Computed properties of BeGeAsP (I212121)

This crystal was modelled from ZnGeP2 (I-42d) by making a 1 + 1 superlattice of P and As (001) planes, then replacing Zn by Be.

We optimised the atoms and lattice with plane-wave PBEsol in GPAW, keeping the symmetry. We then ran the hybrid HSE06 (VASP) on the result. For comparison we relaxed it with the machine-learned potential PET-MAD-S 1.6.

Computing times, on virtual CPUs of a shared server
Method | k-points | One run
PBEsol (GPAW) | 5×5×5 | 68 s on 2 CPUs
mBJ (VASP) | 5×5×5 | not given
HSE06 (VASP) | 3×3×3 | not given
PET-MAD-S 1.6 | n/a | under 1 s on 1 CPU
One run is the wall time to compute the 8-atom cell from scratch, at fixed geometry with those k-points, plus any analysis of its bands, orbitals and charges, which differs between methods.

The formation energy's elemental references include orthorhombic P.

The crystal is orthorhombic (I212121). Its primitive cell in JSON:
{"lattice_angstrom": [[5.2886, 0.0, 0.0], [0.0, 5.2727, 0.0], [2.6443, 2.6363, 5.3122]], "species": ["As", "As", "P", "P", "Be", "Be", "Ge", "Ge"], "fractional": [[0.375, 0.9106, 0.75], [0.875, 0.3394, 0.75], [0.1001, 0.125, 0.25], [0.6499, 0.625, 0.25], [0.7572, 0.2572, 0.4855], [0.9928, 0.9928, 0.0145], [0.2527, 0.7527, 0.4946], [0.4973, 0.4973, 0.0054]]}

Property | Method and value
Band gap (eV) | PBEsol gives 0.60, HSE06 gives 1.36
Formation energy (eV/atom) | PBEsol gives −0.216, PET-MAD-S 1.6 gives −0.277
Volume per atom (Å³) | PBEsol gives 18.52, PET-MAD-S 1.6 gives 18.71
Bulk modulus (GPa) | PBEsol gives 83, PET-MAD-S 1.6 gives 76

In PBEsol the gap is indirect; the valence edge is mainly As p and P p; the conduction edge is mainly Ge s, P p and As p.

At 0 K, PBEsol finds no imaginary vibration at the zone centre.